Relaxed structures: Sc2In

In Sc2In, every In atom was replaced by Al, Tl or Pb. Each began in the structure of Sc2In, and the atoms and the lattice relaxed within its symmetry.

Sc2In (P63/mmc), relaxed in PBE (Quantum ESPRESSO):
{"group": "P6_3/mmc", "cell": {"a": 5.055, "c": 6.287}, "sites": [["In", "2c", "1/3", "2/3", 0.25], ["Sc", "2a", 0, 0, 0], ["Sc", "2d", "1/3", "2/3", 0.75]]}

Sc2Al (P63/mmc), relaxed in PBE (Quantum ESPRESSO):
{"group": "P6_3/mmc", "cell": {"a": 4.893, "c": 6.153}, "sites": [["Al", "2c", "1/3", "2/3", 0.25], ["Sc", "2a", 0, 0, 0], ["Sc", "2d", "1/3", "2/3", 0.75]]}

Sc2Tl (P63/mmc), relaxed in PBE (Quantum ESPRESSO):
{"group": "P6_3/mmc", "cell": {"a": 5.071, "c": 6.295}, "sites": [["Sc", "2a", 0, 0, 0], ["Sc", "2d", "1/3", "2/3", 0.75], ["Tl", "2c", "1/3", "2/3", 0.25]]}

Sc2Pb (P63/mmc), relaxed in PBE (Quantum ESPRESSO):
{"group": "P6_3/mmc", "cell": {"a": 5.124, "c": 6.248}, "sites": [["Pb", "2c", "1/3", "2/3", 0.25], ["Sc", "2a", 0, 0, 0], ["Sc", "2d", "1/3", "2/3", 0.75]]}

Sc2Al (P63/mmc), held on the lattice of Sc2In, relaxed in PBE (Quantum ESPRESSO):
{"group": "P6_3/mmc", "cell": {"a": 5.055, "c": 6.287}, "sites": [["Al", "2c", "1/3", "2/3", 0.25], ["Sc", "2a", 0, 0, 0], ["Sc", "2d", "1/3", "2/3", 0.75]]}
